Hexagonal HfGeN2 from first principles

HfGeN2 was derived from HfZrN2 (P3m1; itself made from ZrN by substitution) by replacing Zr by Ge.

Method
Structure relaxed by PBEsol in our DFT code. Relaxed separately: the machine-learned potential PET-OMAD-S.

Computing times, on virtual CPUs of a shared Intel Xeon (Granite Rapids) server
Method | k-points | One run
PBEsol (our DFT code) | 15×15×8 | 37 s on 1 CPU
r2SCAN (our DFT code) | 15×15×8 | 2.4 min on 1 CPU
PET-OMAD-S | n/a | under 1 s on 1 CPU
One run is the wall time to compute the 4-atom cell from scratch, at fixed geometry with those k-points, plus any analysis of its bands, orbitals and charges, which differs between methods.

A machine-learned potential finds that this structure, once disturbed, distorts and gains at least 169 meV per atom. The plasma energy is the unscreened one, from the bands' slopes on the Fermi surface, which was sampled on a fine grid of its own, and not on the k-mesh. It is not the plasmon's energy, which is shifted by transitions between bands. Among metals that have been measured, Drude fits to optical data mostly come within 10% of such values for simple and noble metals. They are up to about 40% lower for transition metals and their compounds, and lower still for strongly correlated ones. The mean over directions is a root mean square. Spin-orbit coupling can matter with Hf: in tests on metals with 5d elements, it lowered the plasma energy by 5% typically and 17% at most. The product ρλ of resistivity and mean free path follows from the Fermi surface alone, which was sampled on a fine grid of its own, and not on the k-mesh. It assumes one mean free path λ for all electrons, and gives neither ρ nor λ by itself. The smaller it is, the less resistivity a thin film's or wire's surfaces add. As a guide to real films it is rough: among metals that have been measured, fits to resistivity against thickness match it for some, and are larger for most, at times tenfold. The mean over directions is a harmonic one. Spin-orbit coupling can matter with Hf: in tests on W and Pt, it raised ρλ by 10 to 25%.

Structure
The crystal is hexagonal, P-6m2 (No. 187), with a = 3.123 Å, c = 5.803 Å. Its sites are N 2g (0, 0, 0.279); Ge 1c (1/3, 2/3, 0); Hf 1f (2/3, 1/3, 1/2).

Properties
Property | PBEsol | PET-OMAD-S
Formation energy (eV/atom) | −0.466 | −0.553
Volume per atom (Å³) | 12.26 | 12.13
Drude plasma energy (mean over directions), in eV | 1.99 | n/a
Resistivity times mean free path, ρλ (mean over directions), in 10⁻¹⁶ Ω m² | 41.7 | n/a

It has no band gap in PBEsol, and the states at the Fermi level are mainly Hf d and N p. PBE in the program GPAW disagrees on the formation energy, giving −0.326 eV/atom.

Stability
At 0 K, PBEsol finds it unstable, with imaginary vibration at the zone centre (down to 257i cm⁻¹).